Relaxed structures: WMoS2Se2

In WMoS2Se2, one S atom in 8 (next to 3 W) was replaced by Cl, Br or Sb. All runs used one cell of 24 atoms, in which the atoms and the lattice relaxed.

WMoS2Se2 (R3m), relaxed in r2SCAN+D3(BJ) (VASP):
{"group": "R3m", "cell": {"a": 3.236, "c": 38.047}, "sites": [["Mo", "3a", 0, 0, 0.5035], ["S", "3a", 0, 0, 0.2891], ["S", "3a", 0, 0, 0.8767], ["Se", "3a", 0, 0, 0.3738], ["Se", "3a", 0, 0, 0.7923], ["W", "3a", 0, 0, 0.9959]]}

Cl substituting for S (next to 3 W) in WMoS2Se2 (R3m), 1 in 8, relaxed in r2SCAN+D3(BJ) (VASP):
{"group": "R3m", "cell": {"a": 6.471, "c": 38.034}, "sites": [["Cl", "3a", 0, 0, 0.2873], ["Mo", "3a", 0, 0, 0.5035], ["Mo", "9b", 0.0001, 0.5, 0.5033], ["S", "3a", 0, 0, 0.8766], ["S", "9b", 0.0003, 0.5001, 0.8767], ["S", "9b", 0.1674, 0.3347, 0.6224], ["Se", "3a", 0, 0, 0.3727], ["Se", "3a", 0, 0, 0.7921], ["Se", "9b", 0.0006, 0.5003, 0.3748], ["Se", "9b", 0.1669, 0.3338, 0.1255], ["W", "3a", 0, 0, 0.9963], ["W", "9b", 0.1729, 0.3457, 0.3296]]}

Cl substituting for S (next to 3 W) in WMoS2Se2 (R3m), 1 in 8, relaxed in PBE+D3(BJ) (VASP):
{"group": "R3m", "cell": {"a": 6.421, "c": 37.237}, "sites": [["Cl", "3a", 0, 0, 0.7142], ["Mo", "3a", 0, 0, 0.4965], ["Mo", "9b", 0.1668, 0.3336, 0.8301], ["S", "3a", 0, 0, 0.1223], ["S", "9b", 0.001, 0.5005, 0.7122], ["S", "9b", 0.1668, 0.3336, 0.4556], ["Se", "3a", 0, 0, 0.2096], ["Se", "3a", 0, 0, 0.6249], ["Se", "9b", 0.0005, 0.5002, 0.2095], ["Se", "9b", 0.1673, 0.3346, 0.9569], ["W", "3a", 0, 0, 0.0037], ["W", "9b", 0.0075, 0.5037, 0.0037]]}

Br substituting for S (next to 3 W) in WMoS2Se2 (R3m), 1 in 8, relaxed in r2SCAN+D3(BJ) (VASP):
{"group": "R3m", "cell": {"a": 6.485, "c": 38.245}, "sites": [["Br", "3a", 0, 0, 0.7161], ["Mo", "3a", 0, 0, 0.497], ["Mo", "9b", 0.1668, 0.3336, 0.8304], ["S", "3a", 0, 0, 0.124], ["S", "9b", 0.0006, 0.5003, 0.1241], ["S", "9b", 0.0013, 0.5006, 0.7098], ["Se", "3a", 0, 0, 0.208], ["Se", "3a", 0, 0, 0.6272], ["Se", "9b", 0.0002, 0.5001, 0.208], ["Se", "9b", 0.1668, 0.3336, 0.958], ["W", "3a", 0, 0, 0.0029], ["W", "9b", 0.0132, 0.5066, 0.003]]}

Br substituting for S (next to 3 W) in WMoS2Se2 (R3m), 1 in 8, relaxed in PBE+D3(BJ) (VASP):
{"group": "R3m", "cell": {"a": 6.436, "c": 37.432}, "sites": [["Br", "3a", 0, 0, 0.7176], ["Mo", "3a", 0, 0, 0.4971], ["Mo", "9b", 0.1669, 0.3338, 0.8304], ["S", "3a", 0, 0, 0.1228], ["S", "9b", 0.0009, 0.5004, 0.123], ["S", "9b", 0.001, 0.5005, 0.7111], ["Se", "3a", 0, 0, 0.2096], ["Se", "3a", 0, 0, 0.6248], ["Se", "9b", 0.0002, 0.5001, 0.2096], ["Se", "9b", 0.167, 0.3341, 0.9564], ["W", "3a", 0, 0, 0.0029], ["W", "9b", 0.0086, 0.5043, 0.0029]]}

Sb substituting for S (next to 3 W) in WMoS2Se2 (R3m), 1 in 8, relaxed in r2SCAN+D3(BJ) (VASP):
{"group": "R3m", "cell": {"a": 6.526, "c": 37.843}, "sites": [["Mo", "3a", 0, 0, 0.5034], ["Mo", "9b", 0.1667, 0.3335, 0.8372], ["S", "3a", 0, 0, 0.877], ["S", "9b", 0, 0.5, 0.2902], ["S", "9b", 0.1669, 0.3338, 0.2101], ["Sb", "3a", 0, 0, 0.2791], ["Se", "3a", 0, 0, 0.3729], ["Se", "3a", 0, 0, 0.7926], ["Se", "9b", 0.0004, 0.5002, 0.7924], ["Se", "9b", 0.1681, 0.3362, 0.7082], ["W", "3a", 0, 0, 0.9963], ["W", "9b", 0.1698, 0.3396, 0.3299]]}

Sb substituting for S (next to 3 W) in WMoS2Se2 (R3m), 1 in 8, relaxed in PBE+D3(BJ) (VASP):
{"group": "R3m", "cell": {"a": 6.483, "c": 37.01}, "sites": [["Mo", "3a", 0, 0, 0.5034], ["Mo", "9b", 0.1667, 0.3334, 0.8371], ["S", "3a", 0, 0, 0.8781], ["S", "9b", 0, 0.5, 0.8778], ["S", "9b", 0.0003, 0.5001, 0.2889], ["Sb", "3a", 0, 0, 0.2776], ["Se", "3a", 0, 0, 0.3747], ["Se", "3a", 0, 0, 0.791], ["Se", "9b", 0.0002, 0.5001, 0.7909], ["Se", "9b", 0.168, 0.3361, 0.7099], ["W", "3a", 0, 0, 0.9964], ["W", "9b", 0.1695, 0.3391, 0.3301]]}
